Relaxed structures: YTaO4

Shear strain was applied to YTaO4 between [010] and [001]. The strain is the decrease of the right angle between them, in hundredths of a radian. Only the atoms relaxed in the strained cells.

YTaO4 (P2/c), +1.2% shear strain between [010] and [001], relaxed in HSE06:
{"group": "P-1", "cell": {"a": 5.111, "b": 5.292, "c": 5.475, "alpha": 89.31, "beta": 89.92, "gamma": 83.49}, "sites": [["O", "2i", 0.2499, 0.8991, 0.9114], ["O", "2i", 0.2508, 0.3996, 0.0868], ["O", "2i", 0.2701, 0.5026, 0.5642], ["O", "2i", 0.2709, 0.0023, 0.4331], ["Ta", "2i", 0.4987, 0.7494, 0.6922], ["Y", "2i", 0.0012, 0.749, 0.2315]]}

YTaO4 (P2/c), +1.2% shear strain between [010] and [001], relaxed in PBEsol:
{"group": "P-1", "cell": {"a": 5.1, "b": 5.284, "c": 5.419, "alpha": 89.31, "beta": 89.92, "gamma": 83.31}, "sites": [["O", "2i", 0.2501, 0.9007, 0.9184], ["O", "2i", 0.2504, 0.4012, 0.08], ["O", "2i", 0.2667, 0.509, 0.56], ["O", "2i", 0.267, 0.0091, 0.438], ["Ta", "2i", 0.4988, 0.7493, 0.695], ["Y", "2i", 0.0007, 0.7493, 0.2346]]}

YTaO4 (P2/c), +1.2% shear strain between [010] and [001], relaxed in r2SCAN:
{"group": "P-1", "cell": {"a": 5.116, "b": 5.305, "c": 5.459, "alpha": 89.31, "beta": 89.92, "gamma": 83.53}, "sites": [["O", "2i", 0.2511, 0.9004, 0.9152], ["O", "2i", 0.2515, 0.4009, 0.0833], ["O", "2i", 0.2681, 0.5075, 0.5623], ["O", "2i", 0.2686, 0.0074, 0.4357], ["Ta", "2i", 0.4988, 0.7494, 0.6947], ["Y", "2i", 0.0009, 0.7493, 0.2339]]}

YTaO4 (P2/c), +2.4% shear strain between [010] and [001], relaxed in HSE06:
{"group": "P-1", "cell": {"a": 5.111, "b": 5.292, "c": 5.475, "alpha": 88.62, "beta": 89.84, "gamma": 83.49}, "sites": [["O", "2i", 0.2494, 0.899, 0.9104], ["O", "2i", 0.2513, 0.4, 0.0859], ["O", "2i", 0.2697, 0.5027, 0.563], ["O", "2i", 0.2715, 0.0019, 0.4316], ["Ta", "2i", 0.4974, 0.7488, 0.6923], ["Y", "2i", 0.0024, 0.748, 0.2314]]}

YTaO4 (P2/c), +2.4% shear strain between [010] and [001], relaxed in PBEsol:
{"group": "P-1", "cell": {"a": 5.1, "b": 5.284, "c": 5.419, "alpha": 88.62, "beta": 89.84, "gamma": 83.31}, "sites": [["O", "2i", 0.2501, 0.9006, 0.9177], ["O", "2i", 0.2506, 0.4017, 0.0792], ["O", "2i", 0.2666, 0.5089, 0.559], ["O", "2i", 0.2672, 0.009, 0.4368], ["Ta", "2i", 0.4976, 0.7486, 0.6951], ["Y", "2i", 0.0014, 0.7487, 0.2345]]}

YTaO4 (P2/c), +2.4% shear strain between [010] and [001], relaxed in r2SCAN:
{"group": "P-1", "cell": {"a": 5.116, "b": 5.305, "c": 5.46, "alpha": 88.62, "beta": 89.84, "gamma": 83.53}, "sites": [["O", "2i", 0.251, 0.9003, 0.9145], ["O", "2i", 0.2517, 0.4013, 0.0826], ["O", "2i", 0.268, 0.5075, 0.5614], ["O", "2i", 0.2689, 0.0073, 0.4345], ["Ta", "2i", 0.4975, 0.7488, 0.6948], ["Y", "2i", 0.0017, 0.7486, 0.2339]]}

YTaO4 (P2/c), +3.6% shear strain between [010] and [001], relaxed in HSE06:
{"group": "P-1", "cell": {"a": 5.111, "b": 5.292, "c": 5.475, "alpha": 87.94, "beta": 89.76, "gamma": 83.49}, "sites": [["O", "2i", 0.249, 0.899, 0.9094], ["O", "2i", 0.2518, 0.4005, 0.0849], ["O", "2i", 0.2695, 0.5027, 0.5619], ["O", "2i", 0.2722, 0.0014, 0.4299], ["Ta", "2i", 0.4961, 0.7482, 0.6924], ["Y", "2i", 0.0036, 0.747, 0.2312]]}

YTaO4 (P2/c), +3.6% shear strain between [010] and [001], relaxed in PBEsol:
{"group": "P-1", "cell": {"a": 5.1, "b": 5.285, "c": 5.42, "alpha": 87.94, "beta": 89.76, "gamma": 83.31}, "sites": [["O", "2i", 0.25, 0.9006, 0.917], ["O", "2i", 0.2508, 0.4022, 0.0784], ["O", "2i", 0.2666, 0.5088, 0.5581], ["O", "2i", 0.2675, 0.009, 0.4356], ["Ta", "2i", 0.4964, 0.7479, 0.6952], ["Y", "2i", 0.0022, 0.748, 0.2344]]}

YTaO4 (P2/c), +3.6% shear strain between [010] and [001], relaxed in r2SCAN:
{"group": "P-1", "cell": {"a": 5.116, "b": 5.306, "c": 5.46, "alpha": 87.94, "beta": 89.76, "gamma": 83.52}, "sites": [["O", "2i", 0.2508, 0.9003, 0.9138], ["O", "2i", 0.252, 0.4018, 0.0817], ["O", "2i", 0.2679, 0.5075, 0.5605], ["O", "2i", 0.2693, 0.0072, 0.4333], ["Ta", "2i", 0.4963, 0.7481, 0.695], ["Y", "2i", 0.0026, 0.7478, 0.2338]]}
